Relaxed structures: NiWO4

Biaxial strain was applied to NiWO4 in the (010) plane. Positive strain is tensile. The atoms and the rest of the lattice relaxed, so that the only stress is the imposed one.

NiWO4 (P2/c), spin-polarized, relaxed in r2SCAN (VASP):
{"group": "P2/c", "cell": {"a": 4.586, "b": 5.663, "c": 4.92, "beta": 90.06}, "sites": [["Ni", "2e", 0, 0.1559, 0.75], ["O", "4g", 0.24, 0.1214, 0.4051], ["O", "4g", 0.2786, 0.3908, 0.9298], ["W", "2f", 0.5, 0.3209, 0.25]]}

NiWO4 (P2/c), spin-polarized, relaxed in vdW-DF2 (VASP):
{"group": "P2/c", "cell": {"a": 4.68, "b": 5.824, "c": 5.056, "beta": 90.08}, "sites": [["Ni", "2e", 0, 0.157, 0.75], ["O", "4g", 0.2412, 0.1227, 0.0958], ["O", "4g", 0.2798, 0.3904, 0.5679], ["W", "2f", 0.5, 0.3211, 0.25]]}

NiWO4 (P2/c), -2% biaxial strain in the (010) plane, spin-polarized, relaxed in r2SCAN (VASP):
{"group": "P2/c", "cell": {"a": 4.494, "b": 5.773, "c": 4.821, "beta": 90.06}, "sites": [["Ni", "2e", 0, 0.1555, 0.75], ["O", "4g", 0.2406, 0.1212, 0.4068], ["O", "4g", 0.2735, 0.3934, 0.9276], ["W", "2f", 0.5, 0.3212, 0.25]]}

NiWO4 (P2/c), -2% biaxial strain in the (010) plane, spin-polarized, relaxed in PBEsol (VASP):
{"group": "P2/c", "cell": {"a": 4.442, "b": 5.737, "c": 4.809, "beta": 90.05}, "sites": [["Ni", "2e", 0, 0.152, 0.75], ["O", "4g", 0.2382, 0.1197, 0.4088], ["O", "4g", 0.2702, 0.3927, 0.9247], ["W", "2f", 0.5, 0.3235, 0.25]]}

NiWO4 (P2/c), -1% biaxial strain in the (010) plane, spin-polarized, relaxed in r2SCAN (VASP):
{"group": "P2/c", "cell": {"a": 4.54, "b": 5.717, "c": 4.87, "beta": 90.06}, "sites": [["Ni", "2e", 0, 0.1558, 0.75], ["O", "4g", 0.2403, 0.1213, 0.4061], ["O", "4g", 0.2761, 0.3922, 0.9287], ["W", "2f", 0.5, 0.321, 0.25]]}

NiWO4 (P2/c), -1% biaxial strain in the (010) plane, spin-polarized, relaxed in PBEsol (VASP):
{"group": "P2/c", "cell": {"a": 4.487, "b": 5.68, "c": 4.858, "beta": 90.05}, "sites": [["Ni", "2e", 0, 0.1519, 0.75], ["O", "4g", 0.2378, 0.1199, 0.4084], ["O", "4g", 0.2729, 0.3912, 0.9259], ["W", "2f", 0.5, 0.3234, 0.25]]}

NiWO4 (P2/c), +1% biaxial strain in the (010) plane, spin-polarized, relaxed in r2SCAN (VASP):
{"group": "P2/c", "cell": {"a": 4.632, "b": 5.611, "c": 4.969, "beta": 90.06}, "sites": [["Ni", "2e", 0, 0.156, 0.75], ["O", "4g", 0.2399, 0.1215, 0.4039], ["O", "4g", 0.2811, 0.3893, 0.9308], ["W", "2f", 0.5, 0.3209, 0.25]]}

NiWO4 (P2/c), +1% biaxial strain in the (010) plane, spin-polarized, relaxed in PBEsol (VASP):
{"group": "P2/c", "cell": {"a": 4.578, "b": 5.573, "c": 4.956, "beta": 90.05}, "sites": [["Ni", "2e", 0, 0.1518, 0.75], ["O", "4g", 0.2371, 0.1205, 0.4066], ["O", "4g", 0.2783, 0.388, 0.9281], ["W", "2f", 0.5, 0.3234, 0.25]]}

NiWO4 (P2/c), +2% biaxial strain in the (010) plane, spin-polarized, relaxed in r2SCAN (VASP):
{"group": "P2/c", "cell": {"a": 4.678, "b": 5.563, "c": 5.018, "beta": 90.06}, "sites": [["Ni", "2e", 0, 0.1559, 0.75], ["O", "4g", 0.2398, 0.1217, 0.4023], ["O", "4g", 0.2837, 0.3878, 0.9317], ["W", "2f", 0.5, 0.3212, 0.25]]}

NiWO4 (P2/c), +2% biaxial strain in the (010) plane, spin-polarized, relaxed in PBEsol (VASP):
{"group": "P2/c", "cell": {"a": 4.623, "b": 5.523, "c": 5.005, "beta": 90.05}, "sites": [["Ni", "2e", 0, 0.1517, 0.75], ["O", "4g", 0.2368, 0.1207, 0.4052], ["O", "4g", 0.2811, 0.3863, 0.9291], ["W", "2f", 0.5, 0.3235, 0.25]]}

NiWO4 (P2/c), +2% biaxial strain in the (010) plane, spin-polarized, relaxed in vdW-DF2 (VASP):
{"group": "P2/c", "cell": {"a": 4.773, "b": 5.721, "c": 5.157, "beta": 90.09}, "sites": [["Ni", "2e", 0, 0.1567, 0.75], ["O", "4g", 0.241, 0.1225, 0.0995], ["O", "4g", 0.2849, 0.3876, 0.5661], ["W", "2f", 0.5, 0.3215, 0.25]]}

NiWO4 (P2/c), +2% biaxial strain in the (010) plane, other dimensions held, spin-polarized, relaxed in r2SCAN (VASP):
{"group": "P2/c", "cell": {"a": 4.678, "b": 5.663, "c": 5.018, "beta": 90.06}, "sites": [["Ni", "2e", 0, 0.1554, 0.75], ["O", "4g", 0.2405, 0.1239, 0.4014], ["O", "4g", 0.2841, 0.3886, 0.9319], ["W", "2f", 0.5, 0.3217, 0.25]]}

NiWO4 (P2/c), +2% biaxial strain in the (010) plane, other dimensions held, spin-polarized, relaxed in PBEsol (VASP):
{"group": "P2/c", "cell": {"a": 4.623, "b": 5.625, "c": 5.005, "beta": 90.05}, "sites": [["Ni", "2e", 0, 0.1509, 0.75], ["O", "4g", 0.2377, 0.1228, 0.4039], ["O", "4g", 0.2817, 0.3873, 0.9292], ["W", "2f", 0.5, 0.3241, 0.25]]}
